Relaxed structures: CsSrH2F

Hydrostatic pressure was applied to CsSrH2F. The atoms and the lattice relaxed at each pressure.

CsSrH2F (P4/mmm), relaxed in LDA (VASP):
{"group": "P4/mmm", "cell": {"a": 4.711, "c": 4.665}, "sites": [["Cs", "1a", 0, 0, 0], ["F", "1c", 0.5, 0.5, 0], ["H", "2e", 0, 0.5, 0.5], ["Sr", "1d", 0.5, 0.5, 0.5]]}

CsSrH2F (P4/mmm), relaxed in BEEF-vdW (VASP):
{"group": "P4/mmm", "cell": {"a": 4.939, "c": 4.877}, "sites": [["Cs", "1a", 0, 0, 0], ["F", "1c", 0.5, 0.5, 0], ["H", "2e", 0, 0.5, 0.5], ["Sr", "1d", 0.5, 0.5, 0.5]]}

CsSrH2F (P4/mmm), relaxed in HSE06 (VASP):
{"group": "P4/mmm", "cell": {"a": 4.873, "c": 4.782}, "sites": [["Cs", "1a", 0, 0, 0], ["F", "1c", 0.5, 0.5, 0], ["H", "2e", 0, 0.5, 0.5], ["Sr", "1d", 0.5, 0.5, 0.5]]}

CsSrH2F (P4/mmm), at 0.5 GPa, relaxed in r2SCAN (our DFT code):
{"group": "P4/mmm", "cell": {"a": 4.807, "c": 4.753}, "sites": [["Cs", "1a", 0, 0, 0], ["F", "1c", 0.5, 0.5, 0], ["H", "2e", 0, 0.5, 0.5], ["Sr", "1d", 0.5, 0.5, 0.5]]}

CsSrH2F (P4/mmm), at 0.5 GPa, relaxed in PBEsol (our DFT code):
{"group": "P4/mmm", "cell": {"a": 4.765, "c": 4.699}, "sites": [["Cs", "1a", 0, 0, 0], ["F", "1c", 0.5, 0.5, 0], ["H", "2e", 0, 0.5, 0.5], ["Sr", "1d", 0.5, 0.5, 0.5]]}

CsSrH2F (P4/mmm), at 0.5 GPa, relaxed in LDA (VASP):
{"group": "P4/mmm", "cell": {"a": 4.678, "c": 4.653}, "sites": [["Cs", "1a", 0, 0, 0], ["F", "1c", 0.5, 0.5, 0], ["H", "2e", 0, 0.5, 0.5], ["Sr", "1d", 0.5, 0.5, 0.5]]}

CsSrH2F (P4/mmm), at 0.5 GPa, relaxed in BEEF-vdW (VASP):
{"group": "P4/mmm", "cell": {"a": 4.895, "c": 4.859}, "sites": [["Cs", "1a", 0, 0, 0], ["F", "1c", 0.5, 0.5, 0], ["H", "2e", 0, 0.5, 0.5], ["Sr", "1d", 0.5, 0.5, 0.5]]}

CsSrH2F (P4/mmm), at 0.5 GPa, relaxed in r2SCAN+D3(BJ)-ATM (our DFT code):
{"group": "P4/mmm", "cell": {"a": 4.781, "c": 4.741}, "sites": [["Cs", "1a", 0, 0, 0], ["F", "1c", 0.5, 0.5, 0], ["H", "2e", 0, 0.5, 0.5], ["Sr", "1d", 0.5, 0.5, 0.5]]}

CsSrH2F (P4/mmm), at 0.5 GPa, relaxed in HSE06 (VASP):
{"group": "P4/mmm", "cell": {"a": 4.832, "c": 4.767}, "sites": [["Cs", "1a", 0, 0, 0], ["F", "1c", 0.5, 0.5, 0], ["H", "2e", 0, 0.5, 0.5], ["Sr", "1d", 0.5, 0.5, 0.5]]}

CsSrH2F (P4/mmm), at 1 GPa, relaxed in r2SCAN (our DFT code):
{"group": "P4/mmm", "cell": {"a": 4.772, "c": 4.739}, "sites": [["Cs", "1a", 0, 0, 0], ["F", "1c", 0.5, 0.5, 0], ["H", "2e", 0, 0.5, 0.5], ["Sr", "1d", 0.5, 0.5, 0.5]]}

CsSrH2F (P4/mmm), at 1 GPa, relaxed in PBEsol (our DFT code):
{"group": "P4/mmm", "cell": {"a": 4.73, "c": 4.685}, "sites": [["Cs", "1a", 0, 0, 0], ["F", "1c", 0.5, 0.5, 0], ["H", "2e", 0, 0.5, 0.5], ["Sr", "1d", 0.5, 0.5, 0.5]]}

CsSrH2F (P4/mmm), at 1 GPa, relaxed in LDA (VASP):
{"group": "P4/mmm", "cell": {"a": 4.648, "c": 4.641}, "sites": [["Cs", "1a", 0, 0, 0], ["F", "1c", 0.5, 0.5, 0], ["H", "2e", 0, 0.5, 0.5], ["Sr", "1d", 0.5, 0.5, 0.5]]}

CsSrH2F (P4/mmm), at 1 GPa, relaxed in BEEF-vdW (VASP):
{"group": "P4/mmm", "cell": {"a": 4.855, "c": 4.842}, "sites": [["Cs", "1a", 0, 0, 0], ["F", "1c", 0.5, 0.5, 0], ["H", "2e", 0, 0.5, 0.5], ["Sr", "1d", 0.5, 0.5, 0.5]]}

CsSrH2F (P4/mmm), at 1 GPa, relaxed in r2SCAN+D3(BJ)-ATM (our DFT code):
{"group": "P4/mmm", "cell": {"a": 4.747, "c": 4.727}, "sites": [["Cs", "1a", 0, 0, 0], ["F", "1c", 0.5, 0.5, 0], ["H", "2e", 0, 0.5, 0.5], ["Sr", "1d", 0.5, 0.5, 0.5]]}

CsSrH2F (P4/mmm), at 1 GPa, relaxed in HSE06 (VASP):
{"group": "P4/mmm", "cell": {"a": 4.795, "c": 4.753}, "sites": [["Cs", "1a", 0, 0, 0], ["F", "1c", 0.5, 0.5, 0], ["H", "2e", 0, 0.5, 0.5], ["Sr", "1d", 0.5, 0.5, 0.5]]}

CsSrH2F (P4/mmm), at 1.5 GPa, relaxed in r2SCAN (our DFT code):
{"group": "P4/mmm", "cell": {"a": 4.74, "c": 4.726}, "sites": [["Cs", "1a", 0, 0, 0], ["F", "1c", 0.5, 0.5, 0], ["H", "2e", 0, 0.5, 0.5], ["Sr", "1d", 0.5, 0.5, 0.5]]}

CsSrH2F (P4/mmm), at 1.5 GPa, relaxed in PBEsol (our DFT code):
{"group": "P4/mmm", "cell": {"a": 4.698, "c": 4.673}, "sites": [["Cs", "1a", 0, 0, 0], ["F", "1c", 0.5, 0.5, 0], ["H", "2e", 0, 0.5, 0.5], ["Sr", "1d", 0.5, 0.5, 0.5]]}

CsSrH2F (P4/mmm), at 1.5 GPa, relaxed in LDA (VASP):
{"group": "P4/mmm", "cell": {"a": 4.62, "c": 4.63}, "sites": [["Cs", "1a", 0, 0, 0], ["F", "1c", 0.5, 0.5, 0], ["H", "2e", 0, 0.5, 0.5], ["Sr", "1d", 0.5, 0.5, 0.5]]}

CsSrH2F (P4/mmm), at 1.5 GPa, relaxed in BEEF-vdW (VASP):
{"group": "P4/mmm", "cell": {"a": 4.819, "c": 4.826}, "sites": [["Cs", "1a", 0, 0, 0], ["F", "1c", 0.5, 0.5, 0], ["H", "2e", 0, 0.5, 0.5], ["Sr", "1d", 0.5, 0.5, 0.5]]}

CsSrH2F (P4/mmm), at 1.5 GPa, relaxed in r2SCAN+D3(BJ)-ATM (our DFT code):
{"group": "P4/mmm", "cell": {"a": 4.716, "c": 4.714}, "sites": [["Cs", "1a", 0, 0, 0], ["F", "1c", 0.5, 0.5, 0], ["H", "2e", 0, 0.5, 0.5], ["Sr", "1d", 0.5, 0.5, 0.5]]}

CsSrH2F (P4/mmm), at 1.5 GPa, relaxed in HSE06 (VASP):
{"group": "P4/mmm", "cell": {"a": 4.761, "c": 4.739}, "sites": [["Cs", "1a", 0, 0, 0], ["F", "1c", 0.5, 0.5, 0], ["H", "2e", 0, 0.5, 0.5], ["Sr", "1d", 0.5, 0.5, 0.5]]}
